Relaxed structures: LiCu3

One point defect at a time was put into LiCu3: Li vacancy; Cu vacancy (site 2 of 2). The perfect cell has 32 atoms. Its lattice was held, and the atoms relaxed.

A neutral Li vacancy in LiCu3 (I4/mmm), 32-atom cell, relaxed in PBE (VASP):
{"group": "P4/mmm", "cell": {"a": 7.276, "c": 7.323}, "sites": [["Cu", "1b", 0, 0, 0.5], ["Cu", "1d", 0.5, 0.5, 0.5], ["Cu", "2e", 0, 0.5, 0.5], ["Cu", "4j", 0.2462, 0.2462, 0], ["Cu", "8s", 0, 0.2458, 0.2458], ["Cu", "8t", 0.2487, 0.5, 0.249], ["Li", "1c", 0.5, 0.5, 0], ["Li", "2f", 0, 0.5, 0], ["Li", "4k", 0.2491, 0.2491, 0.5]]}

A neutral Cu vacancy (site 2 of 2) in LiCu3 (I4/mmm), 32-atom cell, relaxed in PBE (VASP):
{"group": "P4/mmm", "cell": {"a": 7.276, "c": 7.323}, "sites": [["Cu", "1d", 0.5, 0.5, 0.5], ["Cu", "2e", 0, 0.5, 0.5], ["Cu", "4j", 0.2537, 0.2537, 0], ["Cu", "8s", 0, 0.2509, 0.2412], ["Cu", "8t", 0.2497, 0.5, 0.255], ["Li", "1a", 0, 0, 0], ["Li", "1c", 0.5, 0.5, 0], ["Li", "2f", 0, 0.5, 0], ["Li", "4k", 0.2381, 0.2381, 0.5]]}
